Relaxed structures: Ta3CN2

A uniaxial stress strained Ta3CN2 along [100]. Positive strain is tensile. Indices refer to the conventional cell of the ordered crystal (Amm2). On the hexagonal axes of the simpler crystal in which C and N aren't told apart, [100] is of the type <0001>. The atoms and the rest of the lattice relaxed, so that the only stress is the imposed one.

Ta3CN2 (Amm2), +0.8% uniaxial strain along [100], relaxed in PBEsol (VASP):
{"group": "Amm2", "cell": {"a": 2.936, "b": 9.14, "c": 5.161}, "sites": [["C", "2a", 0, 0, 0.6063], ["N", "4d", 0, 0.1965, 0.1935], ["Ta", "2a", 0, 0, 0.008], ["Ta", "4e", 0.5, 0.1657, 0.4994]]}

Ta3CN2 (Amm2), +1.6% uniaxial strain along [100], relaxed in PBEsol (VASP):
{"group": "Amm2", "cell": {"a": 2.959, "b": 9.127, "c": 5.152}, "sites": [["C", "2a", 0, 0, 0.6059], ["N", "4d", 0, 0.1966, 0.1936], ["Ta", "2a", 0, 0, 0.0081], ["Ta", "4e", 0.5, 0.1657, 0.4994]]}

Ta3CN2 (Amm2), +2.4% uniaxial strain along [100], relaxed in PBEsol (VASP):
{"group": "Amm2", "cell": {"a": 2.982, "b": 9.115, "c": 5.143}, "sites": [["C", "2a", 0, 0, 0.6055], ["N", "4d", 0, 0.1968, 0.1937], ["Ta", "2a", 0, 0, 0.0083], ["Ta", "4e", 0.5, 0.1657, 0.4994]]}

Ta3CN2 (Amm2), +2.4% uniaxial strain along [100], other dimensions held, relaxed in PBEsol (VASP):
{"group": "Amm2", "cell": {"a": 2.982, "b": 9.153, "c": 5.17}, "sites": [["C", "2a", 0, 0, 0.6063], ["N", "4d", 0, 0.1964, 0.1934], ["Ta", "2a", 0, 0, 0.0082], ["Ta", "4e", 0.5, 0.1657, 0.4994]]}
